Relaxed structures: AlSCl

In AlSCl, a fraction x of the S atoms was replaced by Se. Every composition used one cell of 12 atoms with 4 of these sites, and the atoms and the lattice relaxed.

Al4SeS3Cl4 (P3m1), relaxed in rVV10 (our DFT code):
{"group": "P3m1", "cell": {"a": 7.383, "c": 6.153}, "sites": [["Al", "1b", "1/3", "2/3", 0.9958], ["Al", "3d", 0.3291, 0.1645, 0.9945], ["Cl", "1b", "1/3", "2/3", 0.3378], ["Cl", "3d", 0.332, 0.166, 0.3364], ["S", "3d", 0.1668, 0.3336, 0.8404], ["Se", "1c", "2/3", "1/3", 0.8083]]}

Al4SeS3Cl4 (P3m1), relaxed in r2SCAN+D3(BJ) (our DFT code):
{"group": "P3m1", "cell": {"a": 7.311, "c": 6.192}, "sites": [["Al", "1b", "1/3", "2/3", 0.9961], ["Al", "3d", 0.3292, 0.1646, 0.9952], ["Cl", "1b", "1/3", "2/3", 0.3324], ["Cl", "3d", 0.3324, 0.1662, 0.3314], ["S", "3d", 0.1668, 0.3336, 0.8442], ["Se", "1c", "2/3", "1/3", 0.8149]]}

Al4SeS3Cl4 (P3m1), relaxed in LDA (CP2K):
{"group": "P3m1", "cell": {"a": 7.202, "c": 6.037}, "sites": [["Al", "1b", "1/3", "2/3", 0.997], ["Al", "3d", 0.3296, 0.1648, 0.9957], ["Cl", "1b", "1/3", "2/3", 0.3406], ["Cl", "3d", 0.3314, 0.1657, 0.3392], ["S", "3d", 0.1668, 0.3336, 0.8361], ["Se", "1c", "2/3", "1/3", 0.8053]]}

Al2SeSCl2 (Pm), relaxed in rVV10 (our DFT code):
{"group": "Pm", "cell": {"a": 6.188, "b": 3.735, "c": 6.463, "beta": 90.04}, "sites": [["Al", "1a", 0.0037, 0, 0.9951], ["Al", "1b", 0.0027, 0.5, 0.5043], ["Cl", "1a", 0.6635, 0, 0.9993], ["Cl", "1b", 0.6624, 0.5, 0.5016], ["S", "1a", 0.154, 0, 0.6663], ["Se", "1b", 0.1857, 0.5, 0.1667]]}

Al2SeSCl2 (Pm), relaxed in r2SCAN+D3(BJ) (our DFT code):
{"group": "Pm", "cell": {"a": 6.23, "b": 3.695, "c": 6.394, "beta": 90.03}, "sites": [["Al", "1a", 0.003, 0, 0.9953], ["Al", "1b", 0.0024, 0.5, 0.5042], ["Cl", "1a", 0.6687, 0, 0.9997], ["Cl", "1b", 0.668, 0.5, 0.5012], ["S", "1a", 0.1505, 0, 0.6663], ["Se", "1b", 0.1794, 0.5, 0.1667]]}

Al2SeSCl2 (Pm), relaxed in LDA (VASP):
{"group": "Pm", "cell": {"a": 6.051, "b": 3.656, "c": 6.326, "beta": 90.07}, "sites": [["Al", "1a", 0.0032, 0, 0.9955], ["Al", "1b", 0.0028, 0.5, 0.5041], ["Cl", "1a", 0.659, 0, 0.999], ["Cl", "1b", 0.6586, 0.5, 0.5015], ["S", "1a", 0.1592, 0, 0.6664], ["Se", "1b", 0.1892, 0.5, 0.1668]]}

Al4Se3SCl4 (P3m1), relaxed in rVV10 (our DFT code):
{"group": "P3m1", "cell": {"a": 7.552, "c": 6.212}, "sites": [["Al", "1c", "2/3", "1/3", 0.0019], ["Al", "3d", 0.1692, 0.3383, 0.0012], ["Cl", "1c", "2/3", "1/3", 0.6627], ["Cl", "3d", 0.1672, 0.3344, 0.6619], ["S", "1b", "1/3", "2/3", 0.149], ["Se", "3d", 0.3332, 0.1666, 0.1803]]}

Al4Se3SCl4 (P3m1), relaxed in r2SCAN+D3(BJ) (our DFT code):
{"group": "P3m1", "cell": {"a": 7.466, "c": 6.258}, "sites": [["Al", "1c", "2/3", "1/3", 0.0012], ["Al", "3d", 0.169, 0.3381, 0.0009], ["Cl", "1c", "2/3", "1/3", 0.6682], ["Cl", "3d", 0.167, 0.3341, 0.6678], ["S", "1b", "1/3", "2/3", 0.1458], ["Se", "3d", 0.3332, 0.1666, 0.1742]]}

Al4Se3SCl4 (P3m1), relaxed in LDA (CP2K):
{"group": "P3m1", "cell": {"a": 7.365, "c": 6.103}, "sites": [["Al", "1c", "2/3", "1/3", 0.999], ["Al", "3d", 0.1645, 0.329, 0.9996], ["Cl", "1c", "2/3", "1/3", 0.3394], ["Cl", "3d", 0.1659, 0.3319, 0.3401], ["S", "1a", 0, 0, 0.847], ["Se", "3d", 0.0001, 0.5001, 0.8171]]}

AlSeCl (P3m1), relaxed in rVV10 (our DFT code):
{"group": "P3m1", "cell": {"a": 3.82, "c": 6.229}, "sites": [["Al", "1a", 0, 0, 0.0003], ["Cl", "1a", 0, 0, 0.339], ["Se", "1b", "1/3", "2/3", 0.8247]]}

AlSeCl (P3m1), relaxed in r2SCAN+D3(BJ) (our DFT code):
{"group": "P3m1", "cell": {"a": 3.773, "c": 6.278}, "sites": [["Al", "1a", 0, 0, 0.0006], ["Cl", "1a", 0, 0, 0.3328], ["Se", "1b", "1/3", "2/3", 0.8305]]}

AlSeCl (P3m1), relaxed in LDA (VASP):
{"group": "P3m1", "cell": {"a": 3.735, "c": 6.086}, "sites": [["Al", "1a", 0, 0, 0.9998], ["Cl", "1a", 0, 0, 0.657], ["Se", "1c", "2/3", "1/3", 0.1792]]}
